Relaxed structures: ScInN2

The Sc and In atoms of ScInN2 were arranged in different patterns on the sites that they share. All patterns used one cell of 12 atoms with 6 of these sites, and the atoms and the lattice relaxed.

ScInN2 (P-3m1), relaxed in PBE (GPAW):
{"group": "P-3m1", "cell": {"a": 3.259, "c": 15.889}, "sites": [["In", "1b", 0, 0, 0.5], ["In", "2d", "1/3", "2/3", 0.6725], ["N", "2c", 0, 0, 0.2406], ["N", "2d", "1/3", "2/3", 0.4136], ["N", "2d", "1/3", "2/3", 0.9189], ["Sc", "1a", 0, 0, 0], ["Sc", "2d", "1/3", "2/3", 0.1626]]}

ScInN2 (R-3m), relaxed in PBE (GPAW):
{"group": "R-3m", "cell": {"a": 3.277, "c": 15.72}, "sites": [["In", "3b", 0, 0, 0.5], ["N", "6c", 0, 0, 0.2545], ["Sc", "3a", 0, 0, 0]]}

ScInN2 (P3m1), relaxed in PBE (GPAW):
{"group": "P3m1", "cell": {"a": 3.268, "c": 15.807}, "sites": [["In", "1a", 0, 0, 0.4867], ["In", "1a", 0, 0, 0.992], ["In", "1b", "1/3", "2/3", 0.6602], ["N", "1a", 0, 0, 0.2394], ["N", "1a", 0, 0, 0.7475], ["N", "1b", "1/3", "2/3", 0.3995], ["N", "1b", "1/3", "2/3", 0.9046], ["N", "1c", "2/3", "1/3", 0.0794], ["N", "1c", "2/3", "1/3", 0.5735], ["Sc", "1b", "1/3", "2/3", 0.1576], ["Sc", "1c", "2/3", "1/3", 0.3212], ["Sc", "1c", "2/3", "1/3", 0.8261]]}
